Relaxed structures: HfZr3O8

In HfZr3O8, every O atom was replaced by S or Se. Each began in the structure of HfZr3O8, and the atoms and the lattice relaxed within its symmetry.

HfZr3O8 (P-4m2), relaxed in r2SCAN+rVV10 (VASP):
{"group": "P-4m2", "cell": {"a": 3.586, "c": 10.378}, "sites": [["Hf", "1a", 0, 0, 0], ["O", "2g", 0, 0.5, 0.1483], ["O", "2g", 0, 0.5, 0.3994], ["O", "2g", 0, 0.5, 0.6503], ["O", "2g", 0, 0.5, 0.9017], ["Zr", "1d", 0, 0, 0.5], ["Zr", "2f", 0.5, 0.5, 0.249]]}

HfZr3S8 (P-4m2), unstable to distortion according to a learned potential, relaxed in r2SCAN (VASP):
{"group": "P-4m2", "cell": {"a": 4.396, "c": 12.839}, "sites": [["Hf", "1a", 0, 0, 0], ["S", "2g", 0, 0.5, 0.1503], ["S", "2g", 0, 0.5, 0.401], ["S", "2g", 0, 0.5, 0.6516], ["S", "2g", 0, 0.5, 0.9033], ["Zr", "1d", 0, 0, 0.5], ["Zr", "2f", 0.5, 0.5, 0.2495]]}

HfZr3S8 (P-4m2), unstable to distortion according to a learned potential, relaxed in r2SCAN+rVV10 (VASP):
{"group": "P-4m2", "cell": {"a": 4.385, "c": 12.78}, "sites": [["Hf", "1a", 0, 0, 0], ["S", "2g", 0, 0.5, 0.1496], ["S", "2g", 0, 0.5, 0.4002], ["S", "2g", 0, 0.5, 0.6509], ["S", "2g", 0, 0.5, 0.9025], ["Zr", "1d", 0, 0, 0.5], ["Zr", "2f", 0.5, 0.5, 0.2495]]}

HfZr3Se8 (P-4m2), unstable to distortion according to a learned potential, relaxed in r2SCAN (VASP):
{"group": "P-4m2", "cell": {"a": 4.623, "c": 13.485}, "sites": [["Hf", "1a", 0, 0, 0], ["Se", "2g", 0, 0.5, 0.1496], ["Se", "2g", 0, 0.5, 0.4001], ["Se", "2g", 0, 0.5, 0.6507], ["Se", "2g", 0, 0.5, 0.9022], ["Zr", "1d", 0, 0, 0.5], ["Zr", "2f", 0.5, 0.5, 0.2496]]}

HfZr3Se8 (P-4m2), unstable to distortion according to a learned potential, relaxed in r2SCAN+rVV10 (VASP):
{"group": "P-4m2", "cell": {"a": 4.611, "c": 13.424}, "sites": [["Hf", "1a", 0, 0, 0], ["Se", "2g", 0, 0.5, 0.149], ["Se", "2g", 0, 0.5, 0.3995], ["Se", "2g", 0, 0.5, 0.65], ["Se", "2g", 0, 0.5, 0.9015], ["Zr", "1d", 0, 0, 0.5], ["Zr", "2f", 0.5, 0.5, 0.2496]]}
